Relaxed structures: PbS

One point defect at a time was put into PbS: S vacancy; Pb vacancy; O interstitial. The perfect cell has 32 atoms. Its lattice was held, and the atoms relaxed.

A neutral O interstitial in PbS (Fm-3m), 32-atom cell, relaxed in PBEsol (VASP):
{"group": "R3m", "cell": {"a": 16.689, "c": 10.22}, "sites": [["O", "3a", 0, 0, 0.3908], ["Pb", "3a", 0, 0, 0.0014], ["Pb", "9b", 0.0883, 0.1767, 0.6733], ["Pb", "9b", 0.1671, 0.0836, 0.3304], ["Pb", "9b", 0.1676, 0.3353, 0.3333], ["Pb", "18c", 0.0007, 0.2502, 0.001], ["S", "3a", 0, 0, 0.5526], ["S", "9b", 0.0849, 0.1697, 0.1665], ["S", "9b", 0.1661, 0.083, 0.8383], ["S", "9b", 0.1697, 0.3394, 0.838], ["S", "18c", 0.0021, 0.2508, 0.5016]]}
